Relaxed structures: LaY2Lu3O9

In LaY2Lu3O9, every Lu atom was replaced by Al or Sc. Each began in the structure of LaY2Lu3O9, and the atoms and the lattice relaxed within its symmetry.

LaY2Lu3O9 (Cm), relaxed in PBEsol (VASP):
{"group": "Cm", "cell": {"a": 13.83, "b": 3.469, "c": 8.582, "beta": 99.25}, "sites": [["La", "2a", 0.0403, 0, 0.8088], ["Lu", "2a", 0.3093, 0, 0.86], ["Lu", "2a", 0.3636, 0, 0.5074], ["Lu", "2a", 0.471, 0.5, 0.183], ["O", "2a", 0.0134, 0.5, 0.0131], ["O", "2a", 0.0164, 0.5, 0.6329], ["O", "2a", 0.1279, 0, 0.2903], ["O", "2a", 0.1857, 0, 0.983], ["O", "2a", 0.1924, 0, 0.641], ["O", "2a", 0.2897, 0.5, 0.3852], ["O", "2a", 0.3333, 0.5, 0.0257], ["O", "2a", 0.365, 0.5, 0.7123], ["O", "2a", 0.4623, 0, 0.3305], ["Y", "2a", 0.133, 0.5, 0.4844], ["Y", "2a", 0.1967, 0.5, 0.1424]]}

LaY2Lu3O9 (Cm), relaxed in r2SCAN (VASP):
{"group": "Cm", "cell": {"a": 13.949, "b": 3.486, "c": 8.635, "beta": 99.25}, "sites": [["La", "2a", 0.0406, 0, 0.8088], ["Lu", "2a", 0.3096, 0, 0.8603], ["Lu", "2a", 0.3637, 0, 0.5075], ["Lu", "2a", 0.4708, 0.5, 0.1825], ["O", "2a", 0.0124, 0.5, 0.013], ["O", "2a", 0.0168, 0.5, 0.6325], ["O", "2a", 0.1272, 0, 0.2899], ["O", "2a", 0.1857, 0, 0.9828], ["O", "2a", 0.1935, 0, 0.6406], ["O", "2a", 0.2893, 0.5, 0.3858], ["O", "2a", 0.3332, 0.5, 0.0262], ["O", "2a", 0.3656, 0.5, 0.713], ["O", "2a", 0.461, 0, 0.3297], ["Y", "2a", 0.1335, 0.5, 0.4846], ["Y", "2a", 0.1971, 0.5, 0.1427]]}

LaY2Al3O9 (Cm), unstable to distortion according to a learned potential, relaxed in PBEsol (VASP):
{"group": "Cm", "cell": {"a": 12.869, "b": 3.262, "c": 8.604, "beta": 94.44}, "sites": [["Al", "2a", 0.0014, 0, 0.1881], ["Al", "2a", 0.2626, 0, 0.7857], ["Al", "2a", 0.3802, 0, 0.4583], ["La", "2a", 0.0035, 0, 0.8418], ["O", "2a", 0.0457, 0.5, 0.0452], ["O", "2a", 0.1404, 0, 0.2825], ["O", "2a", 0.1578, 0, 0.6397], ["O", "2a", 0.1966, 0, 0.9548], ["O", "2a", 0.312, 0.5, 0.4225], ["O", "2a", 0.3189, 0.5, 0.7639], ["O", "2a", 0.3829, 0.5, 0.0724], ["O", "2a", 0.4717, 0, 0.6255], ["O", "2a", 0.4759, 0, 0.318], ["Y", "2a", 0.1257, 0.5, 0.4784], ["Y", "2a", 0.2245, 0.5, 0.1233]]}

LaY2Al3O9 (Cm), unstable to distortion according to a learned potential, relaxed in r2SCAN (VASP):
{"group": "Cm", "cell": {"a": 12.945, "b": 3.26, "c": 8.67, "beta": 94.49}, "sites": [["Al", "2a", 0.0014, 0, 0.1886], ["Al", "2a", 0.2609, 0, 0.7846], ["Al", "2a", 0.3822, 0, 0.4574], ["La", "2a", 0.0018, 0, 0.8418], ["O", "2a", 0.0447, 0.5, 0.0461], ["O", "2a", 0.1399, 0, 0.2805], ["O", "2a", 0.159, 0, 0.6383], ["O", "2a", 0.1962, 0, 0.9521], ["O", "2a", 0.3144, 0.5, 0.4249], ["O", "2a", 0.3173, 0.5, 0.7673], ["O", "2a", 0.383, 0.5, 0.0773], ["O", "2a", 0.4712, 0, 0.6244], ["O", "2a", 0.4767, 0, 0.3187], ["Y", "2a", 0.127, 0.5, 0.477], ["Y", "2a", 0.2242, 0.5, 0.1212]]}

LaY2Sc3O9 (Cm), relaxed in PBEsol (VASP):
{"group": "Cm", "cell": {"a": 13.544, "b": 3.37, "c": 8.45, "beta": 99.47}, "sites": [["La", "2a", 0.0372, 0, 0.8134], ["O", "2a", 0.0079, 0.5, 0.6254], ["O", "2a", 0.0224, 0.5, 0.0235], ["O", "2a", 0.1264, 0, 0.2907], ["O", "2a", 0.1872, 0, 0.6508], ["O", "2a", 0.1914, 0, 0.9789], ["O", "2a", 0.2936, 0.5, 0.3937], ["O", "2a", 0.342, 0.5, 0.022], ["O", "2a", 0.3592, 0.5, 0.7155], ["O", "2a", 0.4562, 0, 0.32], ["Sc", "2a", 0.3061, 0, 0.8539], ["Sc", "2a", 0.3656, 0, 0.5014], ["Sc", "2a", 0.4722, 0.5, 0.1819], ["Y", "2a", 0.1318, 0.5, 0.4859], ["Y", "2a", 0.201, 0.5, 0.1431]]}

LaY2Sc3O9 (Cm), held on the lattice of LaY2Lu3O9, relaxed in HSE06 (VASP):
{"group": "Cm", "cell": {"a": 13.975, "b": 3.488, "c": 8.633, "beta": 99.37}, "sites": [["La", "2a", 0.035, 0, 0.8085], ["O", "2a", 0.0063, 0.5, 0.6205], ["O", "2a", 0.0228, 0.5, 0.0175], ["O", "2a", 0.1265, 0, 0.292], ["O", "2a", 0.1835, 0, 0.65], ["O", "2a", 0.1891, 0, 0.9777], ["O", "2a", 0.2973, 0.5, 0.3994], ["O", "2a", 0.3399, 0.5, 0.04], ["O", "2a", 0.3585, 0.5, 0.7425], ["O", "2a", 0.4566, 0, 0.3108], ["Sc", "2a", 0.3041, 0, 0.8561], ["Sc", "2a", 0.3718, 0, 0.48], ["Sc", "2a", 0.4732, 0.5, 0.176], ["Y", "2a", 0.1366, 0.5, 0.4906], ["Y", "2a", 0.1988, 0.5, 0.1384]]}

LaY2Sc3O9 (Cm), held on the lattice of LaY2Lu3O9, relaxed in PBEsol (VASP):
{"group": "Cm", "cell": {"a": 13.829, "b": 3.469, "c": 8.582, "beta": 99.25}, "sites": [["La", "2a", 0.0353, 0, 0.8109], ["O", "2a", 0.0065, 0.5, 0.6233], ["O", "2a", 0.0241, 0.5, 0.0197], ["O", "2a", 0.1267, 0, 0.292], ["O", "2a", 0.184, 0, 0.65], ["O", "2a", 0.1901, 0, 0.9782], ["O", "2a", 0.2964, 0.5, 0.3971], ["O", "2a", 0.3412, 0.5, 0.0334], ["O", "2a", 0.3581, 0.5, 0.7326], ["O", "2a", 0.4575, 0, 0.3149], ["Sc", "2a", 0.3039, 0, 0.8533], ["Sc", "2a", 0.3695, 0, 0.4874], ["Sc", "2a", 0.4729, 0.5, 0.1791], ["Y", "2a", 0.1341, 0.5, 0.4887], ["Y", "2a", 0.1995, 0.5, 0.1394]]}

LaY2Sc3O9 (Cm), held on the lattice of LaY2Lu3O9, relaxed in r2SCAN (VASP):
{"group": "Cm", "cell": {"a": 13.949, "b": 3.485, "c": 8.635, "beta": 99.25}, "sites": [["La", "2a", 0.0355, 0, 0.8104], ["O", "2a", 0.0073, 0.5, 0.6224], ["O", "2a", 0.0231, 0.5, 0.0199], ["O", "2a", 0.1259, 0, 0.2921], ["O", "2a", 0.1853, 0, 0.6503], ["O", "2a", 0.19, 0, 0.9784], ["O", "2a", 0.2957, 0.5, 0.3977], ["O", "2a", 0.3408, 0.5, 0.0333], ["O", "2a", 0.359, 0.5, 0.7326], ["O", "2a", 0.4553, 0, 0.3134], ["Sc", "2a", 0.3044, 0, 0.8545], ["Sc", "2a", 0.3699, 0, 0.4874], ["Sc", "2a", 0.4726, 0.5, 0.1783], ["Y", "2a", 0.1357, 0.5, 0.4896], ["Y", "2a", 0.1995, 0.5, 0.1397]]}
